Relaxed structures: Mg2ZnS3

Films of Mg2ZnS3 with (11-20) faces were cut to different thicknesses. Each has the bulk's composition, and bare surfaces. Indices refer to the conventional cell of the ordered crystal (P-3m1). On the cubic axes of the simpler crystal in which Mg and Zn aren't told apart, (11-20) is of the type {110}. The in-plane lattice was held at the bulk's, and all atoms relaxed.

The (11-20) surface of Mg2ZnS3 (P-3m1), 3.6 Å film, relaxed in PBEsol (VASP):
12
Lattice="8.8691 0 0 0 6.2831 0 0 0 14.8143" pbc="T T F"
S 2.941 1.082 6.327
S 5.928 5.201 6.327
S 0 3.142 6.35
Mg 7.39 1.052 6.897
Mg 1.479 5.231 6.897
Zn 4.435 3.142 7.239
Zn 4.435 0 7.576
Mg 1.479 2.089 7.917
Mg 7.39 4.194 7.917
S 0 0 8.464
S 5.928 2.06 8.487
S 2.941 4.223 8.487

The (11-20) surface of Mg2ZnS3 (P-3m1), 5.4 Å film, relaxed in PBEsol (VASP):
18
Lattice="8.8691 0 0 0 6.2831 0 0 0 16.6286" pbc="T T F"
S 0 3.142 6.437
S 3.075 1.144 6.512
S 5.794 5.139 6.512
Mg 7.371 1.081 6.63
Mg 1.498 5.202 6.63
Zn 4.435 3.142 6.733
S 0 0 8.314
Zn 4.435 0 8.314
S 5.906 2.043 8.314
Mg 1.502 2.13 8.314
S 2.963 4.24 8.314
Mg 7.367 4.153 8.314
Zn 4.435 3.142 9.895
Mg 7.371 1.081 9.999
Mg 1.498 5.202 9.999
S 3.075 1.144 10.116
S 5.794 5.139 10.116
S 0 3.142 10.191

The (11-20) surface of Mg2ZnS3 (P-3m1), 7.3 Å film, relaxed in PBEsol (VASP):
24
Lattice="8.8691 0 0 0 6.2831 0 0 0 18.4429" pbc="T T F"
S 2.962 1.25 6.282
S 5.907 5.033 6.282
S 0 3.142 6.395
Mg 7.426 1.083 6.712
Mg 1.443 5.2 6.712
Zn 4.435 3.142 6.978
Zn 4.435 0 7.478
Mg 1.535 2.154 8.106
Mg 7.335 4.129 8.106
S 0 0 8.337
S 5.86 1.894 8.312
S 3.01 4.389 8.312
S 3.01 1.248 10.131
S 0 3.142 10.106
S 5.86 5.035 10.131
Mg 7.335 0.988 10.337
Mg 1.535 5.296 10.337
Zn 4.435 3.142 10.965
Zn 4.435 0 11.465
Mg 1.443 2.059 11.731
Mg 7.426 4.224 11.731
S 0 0 12.048
S 5.907 1.891 12.16
S 2.962 4.392 12.16

The (11-20) surface of Mg2ZnS3 (P-3m1), 9.1 Å film, relaxed in PBEsol (VASP):
30
Lattice="8.8691 0 0 0 6.2831 0 0 0 20.2572" pbc="T T F"
S 2.968 1.267 6.3
S 5.901 5.016 6.3
S 0 3.142 6.422
Mg 7.439 1.125 6.669
Mg 1.43 5.158 6.669
Zn 4.435 3.142 6.792
Zn 4.435 0 7.533
Mg 1.525 2.152 8.234
Mg 7.344 4.131 8.234
S 0 0 8.282
S 5.815 1.89 8.273
S 3.054 4.393 8.273
Mg 7.305 0.956 10.129
S 2.944 1.29 10.129
S 0 3.142 10.129
Zn 4.435 3.142 10.129
S 5.925 4.993 10.129
Mg 1.564 5.327 10.129
S 0 0 11.975
S 5.815 1.89 11.984
Mg 1.525 2.152 12.023
Mg 7.344 4.131 12.023
S 3.054 4.393 11.984
Zn 4.435 0 12.724
Zn 4.435 3.142 13.465
Mg 7.439 1.125 13.589
Mg 1.43 5.158 13.589
S 0 3.142 13.835
S 2.968 1.267 13.958
S 5.901 5.016 13.958
